Relaxed structures: Se

In pure Se, a fraction x of the Se atoms was replaced by S. Every composition used one cell of 6 atoms, and the atoms and the lattice relaxed.

Se (C2), relaxed in PBE+D3(BJ) (VASP):
{"group": "C2", "cell": {"a": 7.032, "b": 4.062, "c": 5.133, "beta": 90.02}, "sites": [["Se", "2b", 0, 0.2481, 0.5], ["Se", "4c", 0.1242, 0.876, 0.1668]]}

Se2S (P1), relaxed in PBE+D3(BJ) (VASP):
6
Lattice="4.0491 -0.1139 0.0405 -2.08 3.6956 4.8987 -1.8824 -3.5345 4.8604" pbc="T T T"
Se 0.984 0.034 1.677
S -0.433 0.815 3.266
Se -0.465 -0.803 4.856
Se 1.461 2.756 4.896
Se 1.028 0.058 6.576
S -0.39 0.839 8.166

SeS2 (C2), relaxed in PBE+D3(BJ) (VASP):
{"group": "C2", "cell": {"a": 7.575, "b": 4.031, "c": 4.659, "beta": 90.61}, "sites": [["S", "4c", 0.0984, 0.8834, 0.1553], ["Se", "2b", 0, 0.2333, 0.5]]}

SeS5 (C2), relaxed in PBE+D3(BJ) (VASP):
{"group": "C2", "cell": {"a": 11.794, "b": 4.178, "c": 7.576, "beta": 129.89}, "sites": [["S", "2b", 0, 0.8586, 0.5], ["S", "4c", 0.1653, 0.5601, 0.7622], ["S", "4c", 0.1741, 0.0593, 0.2723], ["Se", "2a", 0, 0.4027, 0]]}

S (C2), relaxed in PBE+D3(BJ) (VASP):
{"group": "C2", "cell": {"a": 7.497, "b": 4.325, "c": 4.411, "beta": 90.01}, "sites": [["S", "2b", 0, 0.1958, 0.5], ["S", "4c", 0.0979, 0.9021, 0.1667]]}
